VTeO3F (P21/m)

The starting structure is that of LuSeO3F (P21/m), with Lu replaced by V, and Se replaced by Te.

VASP relaxed the atoms and the lattice in PBE+U, with PBE PAW potentials (O, F, V_pv, Te), a 520 eV cutoff, Gaussian smearing of 0.05 eV, U = 3.25 eV on V d and 4×4×3 k-points along the computed cell's own vectors. r2SCAN was run once at that geometry, with no U, from the same starting spins. The spins are collinear and spin–orbit coupling is left out, so no moment has an orbital part. An atom's moment is the part within a sphere round it, so the atoms' moments needn't add up to the cell's. In a test, such moments on V to Ni lay typically 0.2 to 0.4 μB from measured ordered moments. In a test, a search of spin orders like the one below ended with antiparallel spins for three in four known antiferromagnets, and with parallel ones for seven in eight ferromagnets.

Computing times, on virtual CPUs of a shared Intel Xeon server
Method | k-points | Work | Runs | Total CPU time
PBE+U (VASP) | 4×4×3 | 1 cell of 24 atoms, relaxed | 11 | 9 h
r2SCAN (VASP) | 4×4×3 | 1 cell of 24 atoms, fixed geometry | 1 | 2.4 h
A total includes any relaxation, mostly from another method's geometry, and further runs for band edges, spin states, other properties or references, whose cells and meshes can differ.

The PBE+U formation energy is against the pure elements, each relaxed by the same method but with no U on V. It includes the fitted corrections of Wang et al. (2021) that the Materials Project uses: −0.687 eV for each O, −0.462 eV for each F and −1.700 eV for each V. In a test on known compounds, such values lay typically 0.05 eV per atom from measured enthalpies, and over 0.18 in one case of ten. It doesn't show whether the crystal is stable against other compounds.

The crystal is monoclinic (P21/m). Its 24-atom cell in JSON:
{"lattice_angstrom": [[0.1298, 0.0, -6.4529], [0.0, -6.4821, 0.0], [-8.149, 0.0, -0.5798]], "species": ["O", "O", "O", "O", "O", "O", "O", "O", "O", "O", "O", "O", "F", "F", "F", "F", "V", "V", "V", "V", "Te", "Te", "Te", "Te"], "fractional": [[0.0758, 0.75, 0.6936], [0.9242, 0.25, 0.8064], [0.3239, 0.4394, 0.7648], [0.6761, 0.9394, 0.7352], [0.6761, 0.5606, 0.7352], [0.3239, 0.0606, 0.7648], [0.0758, 0.75, 0.1936], [0.9242, 0.25, 0.3064], [0.3239, 0.4394, 0.2648], [0.6761, 0.9394, 0.2352], [0.6761, 0.5606, 0.2352], [0.3239, 0.0606, 0.2648], [0.4138, 0.75, 0.9831], [0.5862, 0.25, 0.5169], [0.4138, 0.75, 0.4831], [0.5862, 0.25, 0.0169], [0.393, 0.75, 0.7322], [0.607, 0.25, 0.7678], [0.393, 0.75, 0.2322], [0.607, 0.25, 0.2678], [0.1526, 0.25, 0.6529], [0.8474, 0.75, 0.8471], [0.1526, 0.25, 0.1529], [0.8474, 0.75, 0.3471]]}

Spin moments in μB, in the same order of atoms:
PBE+U: −0.02 0.02 0.00 0.00 0.00 0.00 0.02 −0.02 0.00 0.00 0.00 0.00 0.00 0.00 0.00 0.00 1.92 −1.92 −1.92 1.92 0.00 0.00 0.00 0.00
r2SCAN: −0.02 0.02 0.00 0.00 0.00 0.00 0.02 −0.02 0.00 0.00 0.00 0.00 0.00 0.00 0.00 0.00 1.87 −1.87 −1.87 1.87 0.01 −0.01 −0.01 0.01

Net spin moment of the 24-atom cell: PBE+U gives 0.00 μB, r2SCAN gives 0.00 μB
Formation energy: PBE+U gives −2.124 eV/atom
Volume: PBE+U gives 14.22 Å³ per atom

In PBE+U the state given has antiparallel spins that cancel, and a gap at the computed k-points. Its spins started with sizes of 3 μB on V. The cell was doubled to hold this order. The crystal was first relaxed from a start with parallel spins, and two other patterns of signs were then tried at that geometry. The lower lay 11 meV per atom of V below the first state, so it was relaxed in its turn and is the one given. The first had parallel spins, with a net moment of 8.00 μB for this cell. An order that wasn't tried may lie lower. The relaxation kept the symmetry of the atoms and their starting spins. Any distortions of under 0.02 Å were then averaged out.